Relaxed structures: TiNb2C2

Films of TiNb2C2 with (110) faces were cut to different thicknesses. Each has the bulk's composition, and bare surfaces. Indices refer to the conventional cell of the ordered crystal (C2/c). The in-plane lattice was held at the bulk's, and all atoms relaxed.

The (110) surface of TiNb2C2 (C2/c), 4.4 Å film, relaxed in r2SCAN:
10
Lattice="5.3849 -0.0036 0 -0.8765 5.3494 0 0 0 16.8174" pbc="T T F"
Nb 0.485 0.815 6.643
C 1.139 2.695 6.895
C 4.066 1.106 7.65
Nb 1.91 4.586 7.668
Ti -0.421 2.929 8.321
Ti 2.31 1.882 8.497
Nb -0.02 0.226 9.15
C 3.208 3.702 9.168
C 0.751 2.117 9.923
Nb 1.405 3.997 10.175

The (110) surface of TiNb2C2 (C2/c), 4.4 Å film, relaxed in PBEsol:
10
Lattice="5.3414 -0.0024 0 -0.8683 5.3107 0 0 0 16.8174" pbc="T T F"
Nb 0.489 0.79 6.653
C 1.139 2.669 6.904
C 4.035 1.1 7.643
Nb 1.904 4.556 7.667
Ti -0.417 2.911 8.311
Ti 2.293 1.866 8.506
Nb -0.028 0.222 9.151
C 3.182 3.675 9.174
C 0.737 2.108 9.914
Nb 1.386 3.987 10.164

The (110) surface of TiNb2C2 (C2/c), 8.9 Å film, relaxed in r2SCAN:
20
Lattice="5.3849 -0.0036 0 -0.8765 5.3494 0 0 0 21.2562" pbc="T T F"
Nb 0.62 0.637 6.832
C 1.26 2.585 6.919
Nb 2.419 4.414 7.393
C 4.139 1.101 7.591
Ti -0.408 2.994 8.09
Ti 2.3 1.753 8.606
C 3.211 3.689 9.136
Nb 4.992 0.38 9.56
C 0.533 2.322 9.877
Nb 1.416 4.174 10.316
Nb 4.111 3.042 10.94
C -0.391 4.898 11.379
Nb 1.412 1.487 11.696
C 2.316 3.527 12.12
Ti 4.103 0.113 12.65
Ti 0.55 4.226 13.166
C 2.264 0.765 13.665
Nb 3.108 2.802 13.863
C 4.268 4.631 14.337
Nb 0.399 1.233 14.424

The (110) surface of TiNb2C2 (C2/c), 8.9 Å film, relaxed in PBEsol:
20
Lattice="5.3414 -0.0024 0 -0.8683 5.3107 0 0 0 21.2562" pbc="T T F"
Nb 0.617 0.616 6.866
C 1.261 2.547 6.948
Nb 2.388 4.385 7.418
C 4.102 1.094 7.606
Ti -0.399 2.972 8.111
Ti 2.29 1.748 8.638
C 3.192 3.654 9.148
Nb 4.946 0.368 9.567
C 0.531 2.301 9.878
Nb 1.404 4.156 10.308
Nb 4.08 3.009 10.949
C -0.389 4.867 11.378
Nb 1.406 1.486 11.689
C 2.292 3.511 12.108
Ti 4.062 0.106 12.618
Ti 0.542 4.195 13.145
C 2.25 0.76 13.65
Nb 3.096 2.78 13.838
C 4.223 4.618 14.308
Nb 0.394 1.241 14.39

The (110) surface of TiNb2C2 (C2/c), 13.3 Å film, relaxed in r2SCAN:
30
Lattice="5.3849 -0.0036 0 -0.8765 5.3494 0 0 0 25.695" pbc="T T F"
Nb 0.613 0.62 6.83
C 1.259 2.567 6.908
Nb 2.414 4.412 7.367
C 4.135 1.093 7.584
Ti -0.416 2.991 8.068
Ti 2.292 1.76 8.597
C 3.205 3.684 9.112
Nb 4.988 0.376 9.552
C 0.535 2.313 9.867
Nb 1.394 4.158 10.285
Nb 4.082 3.02 10.911
C -0.38 4.901 11.38
Nb 1.416 1.515 11.742
C 2.306 3.537 12.117
Ti 4.114 0.031 12.55
Ti 0.543 4.243 13.145
C 2.35 0.738 13.578
Nb 3.241 2.759 13.953
C 4.16 4.722 14.315
Nb 0.574 1.254 14.784
Nb 3.262 0.116 15.41
C 4.122 1.961 15.828
Nb -0.331 3.898 16.143
C 1.452 0.59 16.584
Ti 2.364 2.514 17.098
Ti 5.073 1.283 17.627
C 0.522 3.181 18.111
Nb 1.365 5.211 18.328
C 3.398 1.708 18.787
Nb 4.043 3.654 18.865

The (110) surface of TiNb2C2 (C2/c), 13.3 Å film, relaxed in PBEsol:
30
Lattice="5.3414 -0.0024 0 -0.8683 5.3107 0 0 0 25.695" pbc="T T F"
Nb 0.612 0.596 6.879
C 1.261 2.528 6.953
Nb 2.385 4.378 7.407
C 4.098 1.082 7.613
Ti -0.405 2.966 8.106
Ti 2.283 1.75 8.645
C 3.187 3.649 9.14
Nb 4.942 0.363 9.576
C 0.534 2.29 9.885
Nb 1.386 4.138 10.298
Nb 4.055 2.99 10.934
C -0.376 4.865 11.393
Nb 1.405 1.507 11.75
C 2.288 3.512 12.122
Ti 4.079 0.036 12.548
Ti 0.54 4.208 13.147
C 2.332 0.733 13.573
Nb 3.215 2.737 13.945
C 4.127 4.69 14.302
Nb 0.564 1.254 14.761
Nb 3.233 0.107 15.397
C 4.086 1.954 15.81
Nb -0.323 3.881 16.119
C 1.433 0.596 16.555
Ti 2.337 2.494 17.05
Ti 5.025 1.279 17.589
C 0.522 3.162 18.082
Nb 1.366 5.177 18.288
C 3.359 1.717 18.742
Nb 4.008 3.648 18.816

The (110) surface of TiNb2C2 (C2/c), 17.8 Å film, relaxed in r2SCAN:
40
Lattice="5.3849 -0.0036 0 -0.8765 5.3494 0 0 0 30.1339" pbc="T T F"
Nb 0.618 0.618 6.815
C 1.266 2.566 6.895
Nb 2.418 4.411 7.355
C 4.14 1.093 7.568
Ti -0.408 2.991 8.053
Ti 2.3 1.759 8.583
C 3.214 3.684 9.098
Nb 4.996 0.373 9.533
C 0.541 2.313 9.851
Nb 1.403 4.158 10.27
Nb 4.093 3.02 10.897
C -0.373 4.897 11.365
Nb 1.428 1.511 11.723
C 2.31 3.53 12.1
Ti 4.119 0.029 12.531
Ti 0.549 4.239 13.133
C 2.347 0.735 13.56
Nb 3.247 2.751 13.942
C 4.165 4.713 14.302
Nb 0.55 1.243 14.754
Nb 3.235 0.089 15.38
C 4.129 1.965 15.832
Nb -0.338 3.931 16.192
C 1.438 0.598 16.574
Ti 2.359 2.443 17
Ti 5.051 1.3 17.603
C 0.598 3.152 18.034
Nb 1.48 5.171 18.411
C 3.282 1.785 18.769
Nb 4.201 3.658 19.237
Nb 1.506 2.524 19.864
C 2.368 4.369 20.283
Nb 4.174 0.956 20.601
C -0.305 2.998 21.036
Ti 0.609 4.923 21.551
Ti 3.317 3.691 22.081
C 5.03 0.236 22.566
Nb 0.491 2.271 22.779
C 1.643 4.116 23.239
Nb 3.167 0.714 23.319

The (110) surface of TiNb2C2 (C2/c), 17.8 Å film, relaxed in PBEsol:
40
Lattice="5.3414 -0.0024 0 -0.8683 5.3107 0 0 0 30.1339" pbc="T T F"
Nb 0.616 0.595 6.879
C 1.267 2.527 6.955
Nb 2.389 4.376 7.409
C 4.103 1.081 7.613
Ti -0.399 2.964 8.107
Ti 2.289 1.748 8.647
C 3.193 3.648 9.142
Nb 4.949 0.36 9.573
C 0.539 2.289 9.885
Nb 1.392 4.138 10.298
Nb 4.063 2.988 10.936
C -0.371 4.86 11.394
Nb 1.415 1.503 11.748
C 2.291 3.505 12.122
Ti 4.084 0.032 12.545
Ti 0.544 4.203 13.15
C 2.328 0.73 13.57
Nb 3.218 2.729 13.951
C 4.133 4.679 14.307
Nb 0.545 1.241 14.754
Nb 3.21 0.083 15.38
C 4.095 1.953 15.827
Nb -0.332 3.905 16.183
C 1.427 0.594 16.564
Ti 2.342 2.431 16.984
Ti 5.013 1.289 17.589
C 0.596 3.129 18.012
Nb 1.472 5.131 18.386
C 3.258 1.774 18.74
Nb 4.165 3.643 19.198
Nb 1.495 2.497 19.835
C 2.348 4.346 20.249
Nb 4.148 0.961 20.561
C -0.307 2.987 20.992
Ti 0.597 4.886 21.487
Ti 3.285 3.67 22.027
C 4.994 0.24 22.521
Nb 0.498 2.258 22.725
C 1.62 4.108 23.179
Nb 3.139 0.729 23.255
